Relaxed structures: Cu2ZnSiSe4

In Cu2ZnSiSe4, one Se atom in 16 (site 3 of 3) was replaced by Cl, Br or Bi. All runs used one cell of 32 atoms, in which the atoms and the lattice relaxed.

Cl substituting for Se (site 3 of 3) in Cu2ZnSiSe4 (Pmn21), 1 in 16, relaxed in r2SCAN (doubtful: the cells may differ in a second way, such as a distortion that only some of them made, so their differences needn't come from the stated change):
32
Lattice="-0.0042 -6.6862 6.4133 -0.0253 6.7048 6.4326 -8.0445 0.0021 -6.4056" pbc="T T T"
Cu -5.983 1.153 -2.769
Se -6.016 -1.166 -2.425
Cu -2.089 -1.267 -0.016
Cu -6.137 -1.136 -0.034
Zn -4.044 2.351 0.024
Si -7.989 2.226 0.083
Cl -6.549 -5.474 0.814
Se -2.014 1.089 0.806
Se -6.103 1.138 0.869
Se -4.135 -2.07 0.966
Cu -2.038 1.18 3.207
Zn -0.044 -2.3 3.289
Si -4.031 -2.159 3.308
Cu -6.045 1.184 3.295
Si -4.04 4.532 3.28
Se -3.979 -4.393 3.961
Se -6.025 -1.125 4.03
Se -2.066 -1.108 4.012
Se -4.018 2.312 3.997
Se -2.08 5.572 4.026
Se -8.069 2.125 4.198
Se -0.027 2.117 4.172
Cu -6.066 -1.593 6.325
Zn -3.326 2.712 6.273
Cu -1.997 -1.174 6.393
Si -0.183 -4.44 6.456
Se -0.041 -2.298 7.227
Se -0.074 4.395 7.236
Se -1.821 1.107 7.264
Se -4.019 -2.059 7.356
Zn -0.036 -2.282 9.71
Cu -2.015 1.181 9.659

Cl substituting for Se (site 3 of 3) in Cu2ZnSiSe4 (Pmn21), 1 in 16, relaxed in PBEsol (doubtful: the cells may differ in a second way, such as a distortion that only some of them made, so their differences needn't come from the stated change):
32
Lattice="-0.0133 -6.6158 6.3625 -0.0409 6.6264 6.3736 -7.9943 0.0099 -6.3352" pbc="T T T"
Cu -5.996 1.159 -2.939
Se -5.982 -1.123 -2.392
Cu -2.098 -1.298 -0.003
Cu -6.128 -1.114 -0.028
Zn -4.033 2.316 0.015
Si -7.934 2.2 0.098
Se -2.03 1.038 0.809
Cl -6.51 -5.443 0.889
Se -6.051 1.112 0.889
Se -4.151 -2.022 0.973
Cu -2.046 1.165 3.182
Zn -0.038 -2.293 3.277
Si -4.014 -2.141 3.308
Cu -6.018 1.176 3.286
Si -4.035 4.472 3.256
Se -3.997 -4.387 3.917
Se -6.006 -1.099 4.026
Se -2.046 -1.092 3.999
Se -4.004 2.263 3.979
Se -2.081 5.521 4.003
Se -0.041 2.072 4.113
Se -8.034 2.071 4.174
Zn -3.187 2.781 6.193
Cu -6.062 -1.549 6.306
Si -0.204 -4.404 6.427
Cu -2 -1.161 6.358
Se -0.052 -2.249 7.18
Se -1.817 1.084 7.221
Se -0.093 4.367 7.181
Se -4.013 -2.028 7.281
Zn -0.054 -2.261 9.644
Cu -2.037 1.179 9.588

Cl substituting for Se (site 3 of 3) in Cu2ZnSiSe4 (Pmn21), 1 in 16, relaxed in HSE06 (doubtful: the cells may differ in a second way, such as a distortion that only some of them made, so their differences needn't come from the stated change):
32
Lattice="-0.0024 -6.7476 6.4446 -0.0191 6.7731 6.4711 -8.1193 -0.0041 -6.4455" pbc="T T T"
Cu -6.016 1.155 -2.716
Se -6.054 -1.199 -2.457
Cu -6.184 -1.174 -0.037
Cu -2.083 -1.241 -0.021
Zn -4.089 2.393 0.023
Si -8.059 2.241 0.077
Cl -6.692 -5.524 0.801
Se -2.04 1.135 0.796
Se -6.179 1.163 0.858
Se -4.144 -2.101 0.978
Cu -2.05 1.204 3.231
Zn -0.043 -2.32 3.315
Si -4.059 -2.176 3.313
Cu -6.094 1.2 3.333
Si -4.068 4.587 3.303
Se -4.006 -4.397 3.981
Se -6.054 -1.159 4.018
Se -2.098 -1.129 4.005
Se -4.044 2.373 4.019
Se -2.1 5.612 4.029
Se -0.014 2.138 4.224
Cu -6.107 -1.654 6.337
Zn -3.338 2.74 6.305
Cu -2.015 -1.188 6.413
Si -0.213 -4.47 6.477
Se -0.05 -2.348 7.26
Se -1.808 1.135 7.288
Se -0.063 4.399 7.273
Se -4.048 -2.084 7.416
Cu -2.03 1.201 9.716
Zn -0.028 -2.309 9.769
Se -0.029 2.157 10.679

Br substituting for Se (site 3 of 3) in Cu2ZnSiSe4 (Pmn21), 1 in 16, relaxed in r2SCAN:
32
Lattice="0.0607 -6.7924 6.4607 -0.0014 6.7535 6.42 -7.9218 0.0557 -6.477" pbc="T T T"
Cu -5.858 1.177 -3.061
Se -5.858 -1.123 -2.408
Se -7.903 2.199 -2.346
Cu -5.982 -1.164 -0.012
Cu -1.999 -1.163 -0.015
Si -7.866 2.302 -0.021
Zn -4.012 2.339 0.038
Se -2.03 1.116 0.803
Se -6.041 1.15 0.8
Se -3.989 -2.114 0.955
Zn -0.006 -2.363 3.244
Cu -5.953 1.22 3.22
Cu -2.005 1.205 3.191
Si -3.963 4.532 3.246
Si -3.937 -2.214 3.266
Se -3.873 -4.378 4.033
Se -5.828 -1.091 4.014
Se -2.051 -1.09 4.009
Se -3.962 2.36 4.002
Se -2.095 5.668 4.008
Cu -5.831 -1.397 6.365
Cu -1.949 -1.149 6.395
Zn -3.682 2.439 6.431
Si -0.076 -4.534 6.518
Se -0.039 -2.317 7.239
Se -1.8 1.122 7.236
Se -0.015 4.437 7.187
Br -5.535 0.993 7.321
Se -3.859 -2.206 7.401
Cu -1.957 1.163 9.625
Zn 0.021 -2.366 9.692
Se -0.02 2.155 10.596

Br substituting for Se (site 3 of 3) in Cu2ZnSiSe4 (Pmn21), 1 in 16, relaxed in PBEsol:
32
Lattice="0.0521 -6.7249 6.4166 0.001 6.6838 6.3734 -7.8819 0.0503 -6.4278" pbc="T T T"
Cu -5.833 1.169 -3.067
Se -5.843 -1.099 -2.385
Se -7.865 2.154 -2.345
Cu -5.953 -1.155 -0.014
Cu -1.991 -1.161 -0.009
Si -7.829 2.268 -0.014
Zn -4 2.319 0.035
Se -5.998 1.117 0.809
Se -2.036 1.09 0.81
Br -5.565 -5.679 0.881
Se -3.974 -2.077 0.933
Zn -0.009 -2.341 3.223
Si -3.921 -2.198 3.25
Cu -5.918 1.201 3.197
Cu -1.992 1.19 3.175
Si -3.942 4.483 3.224
Se -3.86 -4.372 4.001
Se -5.815 -1.072 4.001
Se -2.031 -1.073 3.994
Se -3.941 2.303 3.97
Se -2.07 5.62 3.992
Cu -5.817 -1.362 6.336
Cu -1.93 -1.16 6.353
Zn -3.654 2.415 6.383
Si -0.072 -4.513 6.489
Se -0.018 4.418 7.136
Se -0.026 -2.286 7.192
Se -1.806 1.083 7.2
Se -3.848 -2.16 7.328
Zn 0.017 -2.342 9.632
Cu -1.943 1.148 9.566
Se -0.011 2.114 10.512

Bi substituting for Se (site 3 of 3) in Cu2ZnSiSe4 (Pmn21), 1 in 16, spin-polarized, relaxed in r2SCAN:
32
Lattice="0.0079 -6.848 6.5069 -0.0004 6.7781 6.4337 -7.8563 0.0397 -6.4748" pbc="T T T"
Cu -5.84 1.136 -2.895
Se -5.8 -1.189 -2.329
Cu -1.933 -1.128 -0.024
Zn -3.956 2.363 0.031
Cu -5.923 -1.199 0.076
Se -5.981 1.139 0.818
Se -1.944 1.161 0.77
Bi -5.867 -5.861 0.979
Se -3.895 -2.106 0.968
Cu -5.884 1.216 3.24
Cu -1.965 1.174 3.168
Zn -0.017 -2.383 3.29
Si -3.914 -2.241 3.266
Si -3.91 4.531 3.254
Se -5.808 -1.123 4.032
Se -2.049 -1.105 4.043
Se -3.894 2.371 3.986
Se -2.054 5.696 4.009
Se -3.877 -4.417 4.051
Se -0.016 2.167 4.2
Cu -5.884 -1.522 6.366
Cu -1.957 -1.157 6.437
Si -0.04 -4.554 6.524
Si -0.008 2.208 6.522
Zn -3.89 2.392 6.471
Se -0.038 4.389 7.245
Se -0.057 -2.358 7.275
Se -1.867 1.112 7.262
Se -3.876 -2.216 7.445
Zn -0.016 -2.418 9.738
Cu -1.967 1.13 9.654
Se -0.029 2.142 10.626

Bi substituting for Se (site 3 of 3) in Cu2ZnSiSe4 (Pmn21), 1 in 16, spin-polarized, relaxed in PBEsol:
32
Lattice="0.0051 -6.7838 6.4657 0.0023 6.7172 6.3955 -7.8132 0.0349 -6.4351" pbc="T T T"
Cu -5.805 1.134 -2.873
Se -5.779 -1.164 -2.299
Cu -1.919 -1.117 -0.025
Zn -3.94 2.338 0.034
Cu -5.893 -1.193 0.083
Se -5.939 1.111 0.826
Se -1.938 1.139 0.777
Se -3.87 -2.073 0.938
Bi -5.831 -5.831 0.99
Si -3.894 -2.226 3.244
Cu -5.85 1.199 3.22
Cu -1.953 1.169 3.151
Si -3.889 4.489 3.237
Zn -0.014 -2.352 3.266
Se -3.848 -4.405 4.031
Se -5.789 -1.102 4.01
Se -2.028 -1.079 4.023
Se -3.875 2.319 3.964
Se -2.028 5.656 3.994
Se -0.015 2.134 4.156
Cu -5.851 -1.515 6.32
Cu -1.949 -1.147 6.391
Zn -3.875 2.371 6.432
Si -0.03 -4.518 6.483
Si -0.014 2.189 6.485
Se -0.061 -2.312 7.224
Se -1.879 1.088 7.228
Se -0.034 4.381 7.197
Se -3.854 -2.18 7.378
Cu -1.954 1.12 9.597
Zn -0.014 -2.395 9.674
Se -0.026 2.115 10.539

Bi substituting for Se (site 3 of 3) in Cu2ZnSiSe4 (Pmn21), 1 in 16, spin-polarized, relaxed in HSE06:
32
Lattice="0.0101 -6.9159 6.5374 -0.0002 6.8374 6.4554 -7.8999 0.0452 -6.5024" pbc="T T T"
Cu -5.868 1.145 -2.886
Se -5.819 -1.212 -2.364
Cu -1.945 -1.141 -0.019
Zn -3.974 2.403 0.032
Cu -5.959 -1.216 0.075
Se -6.025 1.168 0.796
Se -1.945 1.188 0.753
Bi -5.904 -5.905 0.968
Se -3.921 -2.132 0.996
Cu -1.978 1.184 3.178
Zn -0.02 -2.423 3.309
Si -3.938 -2.259 3.284
Cu -5.913 1.239 3.252
Si -3.931 4.575 3.265
Se -5.824 -1.146 4.041
Se -2.072 -1.135 4.045
Se -3.912 2.425 4.001
Se -2.079 5.733 4.006
Se -3.9 -4.425 4.062
Se -0.013 2.192 4.229
Cu -5.918 -1.563 6.396
Cu -1.962 -1.176 6.467
Si -0.004 2.226 6.542
Zn -3.899 2.423 6.502
Si -0.042 -4.601 6.556
Se -0.056 -2.418 7.309
Se -1.86 1.131 7.271
Se -0.041 4.393 7.273
Se -3.897 -2.24 7.499
Cu -1.978 1.139 9.691
Zn -0.013 -2.454 9.785
Se -0.03 2.161 10.692
